Relaxed structures: Sc2In2GaN5

In Sc2In2GaN5, one N atom in 20 (next to 3 In and 3 Sc) was replaced by C, O or S. All runs used one cell of 40 atoms, in which the atoms and the lattice relaxed.

C substituting for N (next to 3 In and 3 Sc) in Sc2In2GaN5 (R3m), 1 in 20, relaxed in PBEsol:
{"group": "R3m", "cell": {"a": 6.381, "c": 38.849}, "sites": [["C", "3a", 0, 0, 0.5981], ["Ga", "3a", 0, 0, 0.1022], ["Ga", "9b", 0.0015, 0.5008, 0.1021], ["In", "3a", 0, 0, 0.2987], ["In", "3a", 0, 0, 0.7026], ["In", "9b", 0.0018, 0.5009, 0.2985], ["In", "9b", 0.1668, 0.3337, 0.0362], ["N", "3a", 0, 0, 0.1978], ["N", "3a", 0, 0, 0.4068], ["N", "3a", 0, 0, 0.7989], ["N", "3a", 0, 0, 0.9997], ["N", "9b", 0.0007, 0.5004, 0.7993], ["N", "9b", 0.004, 0.502, 0.002], ["N", "9b", 0.1667, 0.3335, 0.9298], ["N", "9b", 0.1671, 0.3343, 0.531], ["N", "9b", 0.1673, 0.3345, 0.739], ["Sc", "3a", 0, 0, 0.498], ["Sc", "3a", 0, 0, 0.8979], ["Sc", "9b", 0.0008, 0.5004, 0.4977], ["Sc", "9b", 0.0017, 0.5009, 0.8976]]}

O substituting for N (next to 3 In and 3 Sc) in Sc2In2GaN5 (R3m), 1 in 20, relaxed in PBEsol:
{"group": "R3m", "cell": {"a": 6.364, "c": 38.848}, "sites": [["Ga", "3a", 0, 0, 0.1026], ["Ga", "9b", 0.1673, 0.3347, 0.436], ["In", "3a", 0, 0, 0.2986], ["In", "3a", 0, 0, 0.703], ["In", "9b", 0.1669, 0.3339, 0.0367], ["In", "9b", 0.1701, 0.3403, 0.6331], ["N", "3a", 0, 0, 0.002], ["N", "3a", 0, 0, 0.1984], ["N", "3a", 0, 0, 0.4046], ["N", "3a", 0, 0, 0.799], ["N", "9b", 0.0009, 0.5004, 0.5973], ["N", "9b", 0.0011, 0.5006, 0.4053], ["N", "9b", 0.0011, 0.5006, 0.1983], ["N", "9b", 0.1668, 0.3336, 0.1319], ["N", "9b", 0.1683, 0.3366, 0.3332], ["O", "3a", 0, 0, 0.5954], ["Sc", "3a", 0, 0, 0.4983], ["Sc", "3a", 0, 0, 0.8975], ["Sc", "9b", 0.0008, 0.5004, 0.4982], ["Sc", "9b", 0.0036, 0.5018, 0.8969]]}

S substituting for N (next to 3 In and 3 Sc) in Sc2In2GaN5 (R3m), 1 in 20, relaxed in PBEsol:
{"group": "R3m", "cell": {"a": 6.418, "c": 39.225}, "sites": [["Ga", "3a", 0, 0, 0.8975], ["Ga", "9b", 0.1667, 0.3334, 0.2307], ["In", "3a", 0, 0, 0.2969], ["In", "3a", 0, 0, 0.7024], ["In", "9b", 0.0048, 0.5024, 0.2956], ["In", "9b", 0.0188, 0.5094, 0.6978], ["N", "3a", 0, 0, 0.2016], ["N", "3a", 0, 0, 0.5941], ["N", "3a", 0, 0, 0.8036], ["N", "3a", 0, 0, 0.9964], ["N", "9b", 0.0002, 0.5001, 0.803], ["N", "9b", 0.1667, 0.3334, 0.5351], ["N", "9b", 0.167, 0.334, 0.9279], ["N", "9b", 0.1672, 0.3344, 0.7365], ["N", "9b", 0.1678, 0.3355, 0.332], ["S", "3a", 0, 0, 0.4022], ["Sc", "3a", 0, 0, 0.1019], ["Sc", "3a", 0, 0, 0.5021], ["Sc", "9b", 0.1686, 0.3372, 0.8363], ["Sc", "9b", 0.1754, 0.3509, 0.439]]}
